Computed properties of Ru5Ni3Ir3Co (Imm2)

This crystal was built from Ru5Ir6Co (Immm) by replacing 50% of the Ir by Ni in an ordered pattern.

Our DFT code relaxed the cell in r2SCAN, with our DFT code's soft PAW datasets, plane waves to 500 eV, Gaussian smearing of 0.1 eV. That geometry also served for vdW-DF2 (VASP). A copy was also relaxed with PBEsol (our DFT code) and the machine-learned potential PET-OMat-S.

Computing times, on virtual CPUs of a shared AMD EPYC server
Method | k-points | One run
r2SCAN (our DFT code) | 9×9×9 | 3.5 min on 4 CPUs
r2SCAN (VASP) | 9×9×9 | not given
PBEsol (our DFT code) | 9×9×9 | 2.5 min on 4 CPUs
vdW-DF2 (VASP) | 9×9×9 | not given
r2SCAN (our DFT code, second run) | 9×9×9 | 3.5 min on 2 CPUs
PET-OMat-S | n/a | under 1 s on 1 CPU
PBEsol+DMFT (w2dynamics) | 10×10×10 | not given
One run is the wall time to compute the 12-atom cell from scratch, at fixed geometry with those k-points, plus any analysis of its bands, orbitals and charges, which differs between methods. DMFT's k-points and times are for primitive cells, which can have fewer atoms, and one run covers its bands and all the iterations of its loop.

r2SCAN tends to overstate a metal's moments. vdW-DF2 is the second nonlocal van der Waals functional, made for molecules. The density of states is a broadened average over interpolated bands, and can be 20% or more from the value at the Fermi level itself. Bulk Ru5Ni3Ir3Co was computed with parallel spins. At its relaxed geometry under PBEsol, the lower of two antiparallel starts ends within 15 meV per magnetic atom, so the true order is left open. That test may not hold for r2SCAN, which finds much larger moments.

Property | r2SCAN | PBEsol | PET-OMat-S | vdW-DF2
Formation energy (eV/atom) | 0.081 | 0.076 | 0.070 | n/a
Spin moment per atom (μB) | 0.37 | 0.15 | n/a | 0.13
Volume per atom (Å³) | 12.84 | 12.61 | 13.06 | n/a
Bulk modulus (GPa) | n/a | n/a | 258 | n/a
Density of states within 0.4 eV of E_F (states/eV per atom) | 1.11 | 1.29 | n/a | 1.34

It has no band gap in r2SCAN, and the states at the Fermi level are mainly Ru d and Ni d. Dynamical mean-field theory (PBEsol+DMFT in w2dynamics; U = 7.3 eV and J = 0.88 eV on Co d; U = 8.5 eV and J = 0.93 eV on Ni d; U = 4.7 eV and J = 0.62 eV on Ru d) describes the paramagnet at 600 K. Such results depend on U and J. The paramagnet is a Fermi liquid. It has a mass enhancement of 1.4 and unscreened d moments of up to 0.7 μB.

At 0 K, PET-OMat-S finds no imaginary vibration in a supercell of 24 atoms. In r2SCAN it is unstable against its elements.

The crystal is orthorhombic, Imm2 (No. 44), with a = 3.674 Å, b = 10.985 Å, c = 7.634 Å. Its sites are Co 2a (0, 0, 0.001); Ru 2a (0, 0, 0.502), 4d (0, 0.3301, 0.000), 4d (0, 0.3353, 0.499); Ni 2b (1/2, 0, 0.250), 4d (0, 0.1656, 0.751); Ir 2b (0, 1/2, 0.249), 4d (0, 0.1646, 0.250).